Relaxed structures: In2TiO5

One point defect at a time was put into In2TiO5: O vacancy (4-fold site); Ti vacancy; Ti interstitial. The perfect cell has 32 atoms. Its lattice was held, and the atoms relaxed.

In2TiO5 (Cmcm), relaxed in HSE06:
{"group": "Cmcm", "cell": {"a": 3.882, "b": 10.586, "c": 10.298}, "sites": [["In", "8f", 0, 0.1408, 0.5681], ["O", "4c", 0, 0.273, 0.75], ["O", "8f", 0, 0.05, 0.1222], ["O", "8f", 0, 0.297, 0.09], ["Ti", "4c", 0, 0.1704, 0.25]]}

In2TiO5 (Cmcm), relaxed in r2SCAN+D3(BJ)-ATM:
{"group": "Cmcm", "cell": {"a": 3.897, "b": 10.589, "c": 10.296}, "sites": [["In", "8f", 0, 0.141, 0.5684], ["O", "4c", 0, 0.2719, 0.75], ["O", "8f", 0, 0.05, 0.1221], ["O", "8f", 0, 0.2976, 0.0892], ["Ti", "4c", 0, 0.1713, 0.25]]}

A neutral O vacancy (4-fold site) in In2TiO5 (Cmcm), 32-atom cell, relaxed in HSE06:
31
Lattice="-1.9412 5.2929 0 7.7649 0 0 -3.8824 0 -10.2984" pbc="T T T"
In -3.924 1.462 -9.627
In -0.022 1.504 -9.554
O -1.986 2.132 -9.379
O 1.924 2.158 -9.39
O 1.924 4.742 -9.077
O -2.006 4.783 -9.016
O -3.857 2.874 -7.734
O -0.078 2.909 -7.717
Ti 1.899 3.449 -7.739
Ti -1.983 3.529 -7.691
O 1.97 4.719 -6.447
O -2.005 4.788 -6.375
O 1.927 2.016 -6.324
In 3.858 1.436 -5.998
O -1.976 2.209 -5.932
In 0.008 1.537 -5.793
In -1.879 3.802 -4.406
In 2.327 3.88 -4.415
O 0.171 3.165 -4.182
O 3.835 0.747 -3.986
O 0.033 0.526 -3.888
O 5.667 2.562 -2.675
Ti 0.145 1.839 -2.59
Ti 3.871 1.73 -2.479
O 1.959 2.16 -2.378
O -0.146 0.557 -1.275
O 4.019 0.458 -1.246
O -0.035 3.184 -1.003
O 3.847 3.102 -0.859
In 5.779 3.831 -0.746
In 1.913 3.758 -0.628

A neutral O vacancy (4-fold site) in In2TiO5 (Cmcm), 32-atom cell, relaxed in PBEsol:
31
Lattice="-1.9447 5.3162 0 7.7789 0 0 -3.8895 0 -10.3063" pbc="T T T"
In -3.929 1.471 -9.639
In -0.02 1.508 -9.564
O -1.984 2.146 -9.378
O 1.927 2.176 -9.402
O 1.928 4.766 -9.08
O -2.002 4.805 -9.02
O -3.868 2.88 -7.746
O -0.071 2.913 -7.715
Ti -1.983 3.538 -7.698
Ti 1.905 3.46 -7.745
O 1.981 4.739 -6.455
O -2.011 4.813 -6.384
O 1.939 2.046 -6.294
In 3.872 1.432 -6.007
O -1.982 2.226 -5.941
In 0.004 1.544 -5.798
In -1.909 3.818 -4.407
In 2.319 3.868 -4.42
O 0.157 3.183 -4.192
O 3.853 0.746 -3.989
O 0.023 0.529 -3.886
O 5.698 2.561 -2.662
Ti 0.126 1.86 -2.599
Ti 3.876 1.737 -2.482
O 1.966 2.195 -2.405
O -0.144 0.559 -1.284
O 4.02 0.459 -1.246
O -0.032 3.189 -0.991
O 3.856 3.115 -0.867
In 5.791 3.851 -0.746
In 1.919 3.774 -0.633

A neutral O vacancy (4-fold site) in In2TiO5 (Cmcm), 32-atom cell, relaxed in r2SCAN:
31
Lattice="-1.9513 5.3034 0 7.8051 0 0 -3.9026 0 -10.3141" pbc="T T T"
In -3.942 1.474 -9.643
In -0.02 1.504 -9.57
O -1.99 2.128 -9.398
O 1.932 2.158 -9.408
O 1.932 4.756 -9.086
O -2.008 4.787 -9.035
O -3.878 2.87 -7.754
Ti 1.911 3.45 -7.751
O -0.074 2.9 -7.722
Ti -1.991 3.528 -7.706
O 1.982 4.722 -6.45
O -2.015 4.801 -6.388
O 1.945 2.028 -6.304
In 3.883 1.433 -6.012
O -1.989 2.208 -5.938
In 0.007 1.548 -5.807
In -1.909 3.811 -4.414
In 2.33 3.873 -4.416
O 0.162 3.186 -4.199
O 3.851 0.745 -3.993
O 0.034 0.534 -3.896
O 5.715 2.557 -2.67
Ti 0.128 1.855 -2.599
Ti 3.891 1.74 -2.485
O 1.968 2.198 -2.393
O -0.146 0.559 -1.28
O 4.034 0.459 -1.248
O -0.036 3.192 -0.983
O 3.873 3.114 -0.857
In 5.811 3.837 -0.745
In 1.927 3.759 -0.64

A neutral O vacancy (4-fold site) in In2TiO5 (Cmcm), 32-atom cell, relaxed in r2SCAN+D3(BJ)-ATM:
31
Lattice="-1.9484 5.2947 0 7.7938 0 0 -3.8969 0 -10.2956" pbc="T T T"
In -3.935 1.473 -9.625
In -0.019 1.5 -9.554
O -1.984 2.123 -9.381
O 1.929 2.153 -9.391
O 1.931 4.75 -9.067
O -2.002 4.778 -9.021
O -3.873 2.864 -7.742
O -0.071 2.895 -7.707
Ti 1.91 3.442 -7.737
Ti -1.987 3.521 -7.692
O 1.983 4.71 -6.434
O -2.016 4.795 -6.379
O 1.945 2.024 -6.285
In 3.879 1.426 -6.001
O -1.987 2.203 -5.93
In 0.006 1.547 -5.797
In -1.921 3.804 -4.406
In 2.329 3.86 -4.405
O 0.158 3.187 -4.194
O 3.847 0.735 -3.984
O 0.031 0.534 -3.888
O 5.717 2.544 -2.663
Ti 0.116 1.857 -2.597
Ti 3.884 1.739 -2.483
O 1.964 2.205 -2.395
O -0.147 0.56 -1.279
O 4.026 0.46 -1.246
O -0.035 3.189 -0.978
O 3.87 3.111 -0.859
In 5.804 3.834 -0.742
In 1.926 3.753 -0.642

A neutral Ti vacancy in In2TiO5 (Cmcm), 32-atom cell, spin-polarized, relaxed in HSE06:
{"group": "Cm", "cell": {"a": 7.765, "b": 20.597, "c": 5.638, "beta": 110.14}, "sites": [["In", "4b", 0.2963, 0.0935, 0.6566], ["In", "4b", 0.2996, 0.4108, 0.7306], ["In", "4b", 0.4388, 0.3406, 0.2824], ["In", "4b", 0.45, 0.1714, 0.2856], ["O", "2a", 0.2124, 0, 0.5123], ["O", "2a", 0.2861, 0.5, 0.5283], ["O", "4b", 0.0176, 0.0926, 0.5991], ["O", "4b", 0.0182, 0.2496, 0.5725], ["O", "4b", 0.0228, 0.4049, 0.5543], ["O", "4b", 0.218, 0.1731, 0.3845], ["O", "4b", 0.2237, 0.3137, 0.3851], ["O", "4b", 0.3492, 0.3112, 0.9029], ["O", "4b", 0.3549, 0.1756, 0.8981], ["O", "4b", 0.3827, 0.4355, 0.1116], ["O", "4b", 0.4307, 0.0288, 0.0966], ["Ti", "2a", 0.4517, 0.5, 0.3664], ["Ti", "4b", 0.2922, 0.2493, 0.6659]]}

A neutral Ti vacancy in In2TiO5 (Cmcm), 32-atom cell, spin-polarized, relaxed in PBEsol:
{"group": "Cm", "cell": {"a": 7.779, "b": 20.613, "c": 5.661, "beta": 110.09}, "sites": [["In", "4b", 0.2982, 0.0924, 0.6622], ["In", "4b", 0.2998, 0.4104, 0.7317], ["In", "4b", 0.4396, 0.3405, 0.2837], ["In", "4b", 0.4497, 0.1708, 0.2854], ["O", "2a", 0.2106, 0, 0.5071], ["O", "2a", 0.2874, 0.5, 0.5328], ["O", "4b", 0.0179, 0.0926, 0.5993], ["O", "4b", 0.0183, 0.2494, 0.5724], ["O", "4b", 0.0218, 0.4067, 0.5497], ["O", "4b", 0.2196, 0.1728, 0.3884], ["O", "4b", 0.2239, 0.3141, 0.3878], ["O", "4b", 0.3494, 0.3111, 0.9049], ["O", "4b", 0.3561, 0.1757, 0.8984], ["O", "4b", 0.3803, 0.4354, 0.1118], ["O", "4b", 0.4284, 0.0296, 0.0841], ["Ti", "2a", 0.4507, 0.5, 0.3659], ["Ti", "4b", 0.2923, 0.2489, 0.6664]]}

A neutral Ti vacancy in In2TiO5 (Cmcm), 32-atom cell, spin-polarized, relaxed in r2SCAN:
{"group": "Cm", "cell": {"a": 7.805, "b": 20.628, "c": 5.651, "beta": 110.2}, "sites": [["In", "4b", 0.2971, 0.0925, 0.6595], ["In", "4b", 0.2994, 0.4102, 0.7284], ["In", "4b", 0.4401, 0.3403, 0.2847], ["In", "4b", 0.45, 0.1705, 0.2857], ["O", "2a", 0.2109, 0, 0.504], ["O", "2a", 0.2863, 0.5, 0.5286], ["O", "4b", 0.0175, 0.2492, 0.5694], ["O", "4b", 0.0197, 0.0929, 0.6024], ["O", "4b", 0.0219, 0.4061, 0.5544], ["O", "4b", 0.2191, 0.173, 0.3848], ["O", "4b", 0.2245, 0.3162, 0.3912], ["O", "4b", 0.3487, 0.3107, 0.9057], ["O", "4b", 0.3568, 0.1755, 0.898], ["O", "4b", 0.381, 0.435, 0.1106], ["O", "4b", 0.4279, 0.0294, 0.0903], ["Ti", "2a", 0.4505, 0.5, 0.3632], ["Ti", "4b", 0.2923, 0.249, 0.666]]}

A neutral Ti vacancy in In2TiO5 (Cmcm), 32-atom cell, spin-polarized, relaxed in r2SCAN+D3(BJ)-ATM:
{"group": "Cm", "cell": {"a": 7.794, "b": 20.591, "c": 5.642, "beta": 110.2}, "sites": [["In", "4b", 0.2971, 0.0923, 0.6593], ["In", "4b", 0.2992, 0.4102, 0.7284], ["In", "4b", 0.4401, 0.3404, 0.2848], ["In", "4b", 0.4498, 0.1705, 0.2852], ["O", "2a", 0.211, 0, 0.5019], ["O", "2a", 0.2856, 0.5, 0.5283], ["O", "4b", 0.0175, 0.2492, 0.5695], ["O", "4b", 0.02, 0.0927, 0.6032], ["O", "4b", 0.0217, 0.4063, 0.5538], ["O", "4b", 0.2189, 0.173, 0.3843], ["O", "4b", 0.2244, 0.3163, 0.3913], ["O", "4b", 0.3486, 0.3106, 0.906], ["O", "4b", 0.3569, 0.1754, 0.8977], ["O", "4b", 0.3801, 0.435, 0.1105], ["O", "4b", 0.43, 0.0294, 0.0927], ["Ti", "2a", 0.4502, 0.5, 0.3633], ["Ti", "4b", 0.2921, 0.2489, 0.6658]]}

A neutral Ti interstitial in In2TiO5 (Cmcm), 32-atom cell, relaxed in HSE06:
33
Lattice="-1.9412 5.2929 0 7.7649 0 0 -3.8824 0 -10.2984" pbc="T T T"
In 0.162 1.345 -9.837
In -3.579 1.652 -9.636
O 1.953 2.236 -9.29
O -2.052 4.63 -9.134
O 2.459 4.844 -9.071
O -1.339 1.53 -8.399
Ti -3.555 4.935 -7.821
O -3.799 2.902 -7.681
Ti 1.852 3.449 -7.738
Ti -1.783 3.36 -7.612
O 0.141 3.664 -7.57
O 2.497 4.87 -6.517
O -2.238 4.855 -6.379
O 1.894 2.154 -6.228
In 3.885 1.532 -5.903
O -1.894 2.228 -5.929
In 0.022 1.49 -5.681
In 1.903 3.822 -4.453
In -2.001 3.805 -4.379
O -0.018 3.142 -4.317
O 3.797 3.135 -4.298
O 3.569 0.515 -4.056
O 0.037 0.487 -3.838
O 5.611 2.17 -2.833
Ti 3.702 1.711 -2.667
Ti -0.341 1.821 -2.561
O 1.92 2.387 -2.621
O -0.318 3.502 -1.607
O 3.834 0.368 -1.401
O -0.457 0.642 -1.2
O 3.858 3.047 -0.891
In 1.707 3.605 -0.797
In 5.716 3.943 -0.634

A neutral Ti interstitial in In2TiO5 (Cmcm), 32-atom cell, relaxed in PBEsol:
33
Lattice="-1.9447 5.3162 0 7.7789 0 0 -3.8895 0 -10.3063" pbc="T T T"
In 0.173 1.349 -9.819
In -3.594 1.677 -9.679
O 1.988 2.267 -9.326
O -2.115 4.639 -9.076
O 2.489 4.896 -9.093
O -1.407 1.507 -8.382
Ti 1.925 3.435 -7.757
Ti -3.651 4.959 -7.825
O -3.814 2.938 -7.681
Ti -1.715 3.314 -7.63
O 0.121 3.62 -7.597
O 2.512 4.92 -6.513
O -2.284 4.849 -6.418
O 1.895 2.174 -6.222
In 3.882 1.543 -5.883
O -1.904 2.261 -5.943
In 0.02 1.478 -5.715
In 1.897 3.837 -4.458
In -2.012 3.828 -4.383
O -0.029 3.144 -4.329
O 3.8 3.14 -4.291
O 3.575 0.51 -4.034
O 0.044 0.493 -3.861
O 5.629 2.207 -2.812
Ti 3.717 1.732 -2.651
Ti -0.313 1.846 -2.582
O 1.9 2.39 -2.615
O -0.285 3.524 -1.591
O 3.86 0.373 -1.389
O -0.431 0.648 -1.223
O 3.853 3.067 -0.882
In 1.731 3.649 -0.801
In 5.729 3.961 -0.654

A neutral Ti interstitial in In2TiO5 (Cmcm), 32-atom cell, relaxed in r2SCAN:
33
Lattice="-1.9513 5.3034 0 7.8051 0 0 -3.9026 0 -10.3141" pbc="T T T"
In 0.17 1.341 -9.847
In -3.599 1.657 -9.658
O 1.977 2.239 -9.32
O -2.079 4.635 -9.133
O 2.491 4.86 -9.094
O -1.363 1.516 -8.403
Ti 1.885 3.439 -7.756
Ti -3.598 4.943 -7.83
O -3.818 2.9 -7.697
Ti -1.76 3.342 -7.624
O 0.134 3.653 -7.584
O 2.527 4.883 -6.521
O -2.263 4.859 -6.395
O 1.905 2.157 -6.226
In 3.902 1.535 -5.913
O -1.908 2.235 -5.937
In 0.021 1.495 -5.7
In 1.909 3.826 -4.462
In -2.015 3.818 -4.386
O 3.817 3.148 -4.306
O -0.026 3.155 -4.331
O 3.573 0.516 -4.062
O 0.043 0.495 -3.847
O 5.64 2.196 -2.822
Ti 3.719 1.723 -2.671
Ti -0.34 1.835 -2.567
O 1.919 2.396 -2.627
O -0.306 3.521 -1.597
O 3.865 0.366 -1.405
O -0.468 0.645 -1.2
O 3.866 3.056 -0.879
In 1.721 3.62 -0.8
In 5.741 3.946 -0.644

A neutral Ti interstitial in In2TiO5 (Cmcm), 32-atom cell, relaxed in r2SCAN+D3(BJ)-ATM:
33
Lattice="-1.9484 5.2947 0 7.7938 0 0 -3.8969 0 -10.2956" pbc="T T T"
In 0.175 1.34 -9.831
In -3.591 1.656 -9.641
O 1.977 2.238 -9.308
O -2.069 4.63 -9.114
O 2.491 4.855 -9.077
O -1.352 1.517 -8.388
Ti -3.589 4.936 -7.813
O -3.811 2.893 -7.683
Ti 1.884 3.435 -7.744
Ti -1.756 3.337 -7.608
O 0.135 3.654 -7.566
O 2.526 4.874 -6.507
O -2.26 4.846 -6.376
O 1.901 2.15 -6.22
In 3.896 1.531 -5.902
O -1.905 2.225 -5.925
In 0.023 1.489 -5.69
In 1.904 3.82 -4.456
In -2.013 3.809 -4.374
O 3.809 3.14 -4.302
O -0.026 3.151 -4.324
O 3.56 0.514 -4.055
O 0.043 0.493 -3.835
O 5.629 2.19 -2.824
Ti 3.71 1.72 -2.667
Ti -0.337 1.833 -2.562
O 1.911 2.39 -2.624
O -0.31 3.524 -1.601
O 3.859 0.363 -1.403
O -0.477 0.648 -1.191
O 3.858 3.052 -0.881
In 1.716 3.613 -0.796
In 5.73 3.944 -0.645
